Relaxed structures: KAg3Cl6

In KAg3Cl6, a fraction x of the Cl atoms was replaced by F. Every composition used one cell of 10 atoms with 6 of these sites, and the atoms and the lattice relaxed.

KAg3Cl6 (Cmmm), unstable to distortion according to a learned potential, relaxed in PBEsol (VASP):
{"group": "Cmmm", "cell": {"a": 9.099, "b": 13.351, "c": 4.108}, "sites": [["Ag", "2b", 0, 0.5, 0], ["Ag", "4f", 0.25, 0.25, 0.5], ["Cl", "4j", 0, 0.1779, 0.5], ["Cl", "8p", 0.1889, 0.3744, 0], ["K", "2a", 0, 0, 0]]}

KAg3Cl5F (Amm2), unstable to distortion according to a learned potential, relaxed in PBEsol (VASP):
{"group": "Amm2", "cell": {"a": 4.033, "b": 8.796, "c": 13.218}, "sites": [["Ag", "2a", 0, 0, 0.501], ["Ag", "4e", 0.5, 0.2345, 0.7532], ["Cl", "2b", 0.5, 0, 0.1818], ["Cl", "4d", 0, 0.1907, 0.6287], ["Cl", "4d", 0, 0.1932, 0.374], ["F", "2b", 0.5, 0, 0.8249], ["K", "2a", 0, 0, 0.9805]]}

KAg3Cl2F4 (Cmmm), unstable to distortion according to a learned potential, relaxed in PBEsol (VASP):
{"group": "Cmmm", "cell": {"a": 8.663, "b": 12.194, "c": 3.748}, "sites": [["Ag", "2b", 0, 0.5, 0], ["Ag", "4f", 0.25, 0.25, 0.5], ["Cl", "4j", 0, 0.1811, 0.5], ["F", "8p", 0.1699, 0.3849, 0], ["K", "2a", 0, 0, 0]]}

KAg3ClF5 (Pm), unstable to distortion according to a learned potential, relaxed in PBEsol (VASP):
{"group": "Pm", "cell": {"a": 6.946, "b": 3.728, "c": 7.336, "beta": 111.8}, "sites": [["Ag", "1a", 0.5018, 0, 0.5214], ["Ag", "1b", 0.5011, 0.5, 0.9814], ["Ag", "1b", 0.994, 0.5, 0.4921], ["Cl", "1a", 0.4471, 0, 0.1915], ["F", "1a", 0.1858, 0, 0.4547], ["F", "1a", 0.5695, 0, 0.8224], ["F", "1a", 0.8172, 0, 0.5766], ["F", "1b", 0.1656, 0.5, 0.8039], ["F", "1b", 0.8388, 0.5, 0.175], ["K", "1a", 0.979, 0, 0.9808]]}

KAg3F6 (Cmmm), unstable to distortion according to a learned potential, relaxed in PBEsol (VASP):
{"group": "Cmmm", "cell": {"a": 7.835, "b": 11.474, "c": 3.623}, "sites": [["Ag", "2b", 0, 0.5, 0], ["Ag", "4f", 0.25, 0.25, 0.5], ["F", "4j", 0, 0.1748, 0.5], ["F", "8p", 0.1905, 0.3748, 0], ["K", "2a", 0, 0, 0]]}
